Relaxed structures: SbTaS2Se2

One point defect at a time was put into SbTaS2Se2: S-on-Se antisite; Sb-on-Se antisite. The perfect cell has 24 atoms. Its lattice was held, and the atoms relaxed.

A neutral S-on-Se antisite in SbTaS2Se2 (P-6m2), 24-atom cell, relaxed in PBE+D3(BJ) (VASP):
{"group": "P3m1", "cell": {"a": 6.975, "c": 12.421}, "sites": [["S", "1a", 0, 0, 0.6259], ["S", "1c", "2/3", "1/3", 0.1364], ["S", "1c", "2/3", "1/3", 0.8597], ["S", "3d", 0.165, 0.33, 0.8597], ["S", "3d", 0.1671, 0.3343, 0.1376], ["Sb", "1a", 0, 0, 0.0006], ["Sb", "3d", 0.0003, 0.5002, 0.9979], ["Se", "1a", 0, 0, 0.3626], ["Se", "3d", 0.0018, 0.5009, 0.6352], ["Se", "3d", 0.0018, 0.5009, 0.3704], ["Ta", "1c", "2/3", "1/3", 0.5028], ["Ta", "3d", 0.1601, 0.3202, 0.5032]]}

A neutral Sb-on-Se antisite in SbTaS2Se2 (P-6m2), 24-atom cell, relaxed in PBE+D3(BJ) (VASP):
{"group": "P3m1", "cell": {"a": 6.975, "c": 12.421}, "sites": [["S", "1c", "2/3", "1/3", 0.1291], ["S", "1c", "2/3", "1/3", 0.8591], ["S", "3d", 0.1688, 0.3376, 0.1444], ["S", "3d", 0.1717, 0.3435, 0.8398], ["Sb", "1a", 0, 0, 0.0327], ["Sb", "1a", 0, 0, 0.7367], ["Sb", "3d", 0.0013, 0.5007, 0.9948], ["Se", "1a", 0, 0, 0.3934], ["Se", "3d", 0.5012, 0.0023, 0.3532], ["Se", "3d", 0.5039, 0.0077, 0.629], ["Ta", "1c", "2/3", "1/3", 0.4894], ["Ta", "3d", 0.1866, 0.3732, 0.4919]]}
